Relaxed structures: In3GaAl2N6

A uniaxial stress strained In3GaAl2N6 along [1-100]. Positive strain is tensile. The atoms and the rest of the lattice relaxed, so that the only stress is the imposed one.

In3GaAl2N6 (P3m1), relaxed in PBEsol (VASP):
{"group": "P3m1", "cell": {"a": 3.325, "c": 32.754}, "sites": [["Al", "1a", 0, 0, 0.4219], ["Al", "1b", "1/3", "2/3", 0.165], ["Al", "1b", "1/3", "2/3", 0.4959], ["Al", "1b", "1/3", "2/3", 0.6618], ["Ga", "1a", 0, 0, 0.9202], ["Ga", "1b", "1/3", "2/3", 0.9978], ["In", "1a", 0, 0, 0.0822], ["In", "1a", 0, 0, 0.248], ["In", "1a", 0, 0, 0.5789], ["In", "1a", 0, 0, 0.7447], ["In", "1b", "1/3", "2/3", 0.3392], ["In", "1b", "1/3", "2/3", 0.836], ["N", "1a", 0, 0, 0.0159], ["N", "1a", 0, 0, 0.1813], ["N", "1a", 0, 0, 0.3649], ["N", "1a", 0, 0, 0.5123], ["N", "1a", 0, 0, 0.6781], ["N", "1a", 0, 0, 0.8615], ["N", "1b", "1/3", "2/3", 0.108], ["N", "1b", "1/3", "2/3", 0.2739], ["N", "1b", "1/3", "2/3", 0.4386], ["N", "1b", "1/3", "2/3", 0.6047], ["N", "1b", "1/3", "2/3", 0.7707], ["N", "1b", "1/3", "2/3", 0.9383]]}

In3GaAl2N6 (P3m1), -0.75% uniaxial strain along [1-100], relaxed in PBEsol (VASP):
{"group": "Cm", "cell": {"a": 5.716, "b": 3.334, "c": 32.801, "beta": 90.01}, "sites": [["Al", "2a", 0.0001, 0, 0.4219], ["Al", "2a", 0.3333, 0, 0.6618], ["Al", "2a", 0.3334, 0, 0.165], ["Al", "2a", 0.3335, 0, 0.4959], ["Ga", "2a", 0.3334, 0, 0.9977], ["Ga", "2a", 0.4999, 0.5, 0.9202], ["In", "2a", 0.3339, 0, 0.8359], ["In", "2a", 0.334, 0, 0.3392], ["In", "2a", 0.4993, 0.5, 0.7446], ["In", "2a", 0.4994, 0.5, 0.5788], ["In", "2a", 0.4994, 0.5, 0.2479], ["In", "2a", 0.4994, 0.5, 0.0822], ["N", "2a", 0.3342, 0, 0.4386], ["N", "2a", 0.3343, 0, 0.9384], ["N", "2a", 0.3344, 0, 0.7707], ["N", "2a", 0.3345, 0, 0.274], ["N", "2a", 0.3346, 0, 0.6048], ["N", "2a", 0.3346, 0, 0.108], ["N", "2a", 0.4987, 0.5, 0.8616], ["N", "2a", 0.4988, 0.5, 0.365], ["N", "2a", 0.4992, 0.5, 0.016], ["N", "2a", 0.4992, 0.5, 0.6781], ["N", "2a", 0.4993, 0.5, 0.1814], ["N", "2a", 0.4993, 0.5, 0.5124]]}

In3GaAl2N6 (P3m1), +0.75% uniaxial strain along [1-100], relaxed in PBEsol (VASP):
{"group": "Cm", "cell": {"a": 5.803, "b": 3.317, "c": 32.703, "beta": 90.0}, "sites": [["Al", "2a", 0.0001, 0, 0.422], ["Al", "2a", 0.1667, 0.5, 0.6618], ["Al", "2a", 0.1667, 0.5, 0.1651], ["Al", "2a", 0.1668, 0.5, 0.496], ["Ga", "2a", 0.1667, 0.5, 0.9978], ["Ga", "2a", 0.5, 0.5, 0.9202], ["In", "2a", 0.1673, 0.5, 0.8361], ["In", "2a", 0.1673, 0.5, 0.3393], ["In", "2a", 0.4993, 0.5, 0.2481], ["In", "2a", 0.4993, 0.5, 0.7448], ["In", "2a", 0.4994, 0.5, 0.579], ["In", "2a", 0.4994, 0.5, 0.0823], ["N", "2a", 0.1675, 0.5, 0.4385], ["N", "2a", 0.1675, 0.5, 0.9383], ["N", "2a", 0.1677, 0.5, 0.2739], ["N", "2a", 0.1677, 0.5, 0.7706], ["N", "2a", 0.1678, 0.5, 0.1079], ["N", "2a", 0.1678, 0.5, 0.6046], ["N", "2a", 0.4989, 0.5, 0.8614], ["N", "2a", 0.4989, 0.5, 0.3648], ["N", "2a", 0.4992, 0.5, 0.0159], ["N", "2a", 0.4993, 0.5, 0.678], ["N", "2a", 0.4993, 0.5, 0.1813], ["N", "2a", 0.4994, 0.5, 0.5123]]}

In3GaAl2N6 (P3m1), +1.5% uniaxial strain along [1-100], relaxed in PBEsol (VASP):
{"group": "Cm", "cell": {"a": 5.846, "b": 3.309, "c": 32.65, "beta": 90.01}, "sites": [["Al", "2a", 0.0002, 0, 0.422], ["Al", "2a", 0.1666, 0.5, 0.6619], ["Al", "2a", 0.1666, 0.5, 0.1651], ["Al", "2a", 0.1668, 0.5, 0.496], ["Ga", "2a", 0.1668, 0.5, 0.9978], ["Ga", "2a", 0.5, 0.5, 0.9203], ["In", "2a", 0.1679, 0.5, 0.8362], ["In", "2a", 0.1679, 0.5, 0.3394], ["In", "2a", 0.4987, 0.5, 0.7449], ["In", "2a", 0.4987, 0.5, 0.5791], ["In", "2a", 0.4987, 0.5, 0.2482], ["In", "2a", 0.4988, 0.5, 0.0824], ["N", "2a", 0.1682, 0.5, 0.4384], ["N", "2a", 0.1684, 0.5, 0.9382], ["N", "2a", 0.1687, 0.5, 0.7705], ["N", "2a", 0.1688, 0.5, 0.2738], ["N", "2a", 0.1688, 0.5, 0.6046], ["N", "2a", 0.1689, 0.5, 0.1078], ["N", "2a", 0.4979, 0.5, 0.8613], ["N", "2a", 0.4979, 0.5, 0.3647], ["N", "2a", 0.4985, 0.5, 0.0158], ["N", "2a", 0.4986, 0.5, 0.678], ["N", "2a", 0.4987, 0.5, 0.1813], ["N", "2a", 0.4988, 0.5, 0.5122]]}

In3GaAl2N6 (P3m1), +1.5% uniaxial strain along [1-100], other dimensions held, relaxed in PBEsol (VASP):
{"group": "Cm", "cell": {"a": 5.846, "b": 3.325, "c": 32.754, "beta": 90.0}, "sites": [["Al", "2a", 0.0002, 0, 0.5781], ["Al", "2a", 0.1666, 0.5, 0.3382], ["Al", "2a", 0.1666, 0.5, 0.8349], ["Al", "2a", 0.1667, 0.5, 0.504], ["Ga", "2a", 0, 0, 0.0798], ["Ga", "2a", 0.1667, 0.5, 0.0022], ["In", "2a", 0.1677, 0.5, 0.1638], ["In", "2a", 0.1677, 0.5, 0.6606], ["In", "2a", 0.499, 0.5, 0.4209], ["In", "2a", 0.4991, 0.5, 0.9175], ["In", "2a", 0.4991, 0.5, 0.2551], ["In", "2a", 0.4991, 0.5, 0.7518], ["N", "2a", 0.1678, 0.5, 0.5616], ["N", "2a", 0.1679, 0.5, 0.0618], ["N", "2a", 0.1682, 0.5, 0.3954], ["N", "2a", 0.1683, 0.5, 0.2295], ["N", "2a", 0.1683, 0.5, 0.7262], ["N", "2a", 0.1683, 0.5, 0.8922], ["N", "2a", 0.4984, 0.5, 0.1387], ["N", "2a", 0.4985, 0.5, 0.6353], ["N", "2a", 0.4989, 0.5, 0.9841], ["N", "2a", 0.499, 0.5, 0.322], ["N", "2a", 0.499, 0.5, 0.8187], ["N", "2a", 0.4991, 0.5, 0.4877]]}
